In4AlGaSe3S3 (Cm)

This crystal was modelled from In4Ga2Se3S3 (Cm; itself made from InSe by substitution) by replacing 50% of the Ga by Al in an ordered pattern.

How was it computed?
VASP relaxed the cell in PBE+D3(BJ), with PBE PAW potentials (Al, S, Ga_d, Se, In_d), a 450 eV cutoff, Gaussian smearing of 0.02 eV. That geometry also served for the hybrid HSE06@PBE (GPAW).

Computing times, on virtual CPUs of a shared server
Method | k-points | One run
PBE+D3(BJ) (VASP) | 6×6×2 | not given
r2SCAN+D3(BJ) (GPAW) | 6×6×2 | 9.2 min on 4 CPUs
HSE06@PBE (GPAW) | 4×4×1 | 2.2 min on 4 CPUs
One run is the wall time to compute the 12-atom cell from scratch, at fixed geometry with those k-points, plus any analysis of its bands, orbitals and charges, which differs between methods.

The HSE06@PBE k-mesh misses a band edge, which was reached by a step of 0.23 eV along the PBE+D3(BJ) bands. The formation energy's elemental references include the S8 molecule.

Where are the atoms?
data_In4AlGaSe3S3
_symmetry_space_group_name_H-M 'Cm'
_symmetry_Int_Tables_number 8
_cell_length_a 11.283
_cell_length_b 3.903
_cell_length_c 13.772
_cell_angle_alpha 90
_cell_angle_beta 110.65
_cell_angle_gamma 90
loop_
_atom_site_label
_atom_site_fract_x
_atom_site_fract_y
_atom_site_fract_z
S1 0.3458 0 0.0841
S2 0.3431 0 0.8096
S3 0.6548 0 0.8937
Al1 0.8705 0 0.9944
Ga1 0.1089 0 0.986
Se1 0.6647 0 0.1912
Se2 0.3397 0 0.4523
Se3 0.6613 0 0.5622
In1 0.111 0 0.2999
In2 0.1163 0 0.6762
In3 0.8927 0 0.3433
In4 0.8911 0 0.7069

What is known of its stability?
At 0 K, the machine-learned potential PET-OMat-S+D3(BJ) finds no imaginary vibration in a supercell of 48 atoms. Its PBE+D3(BJ) energy of mixing from In4Ga2Se3S3 and In4Al2Se3S3 in the Cm structure is −9 meV/atom.

What does the calculation predict?
Property | Method and value
Band gap (eV) | PBE+D3(BJ) gives 1.34, HSE06@PBE gives 2.01
Formation energy (eV/atom) | PBE+D3(BJ) gives −0.556
Volume per atom (Å³) | PBE+D3(BJ) gives 23.65

In PBE+D3(BJ) the gap is indirect; the valence edge is mainly Se p and S p.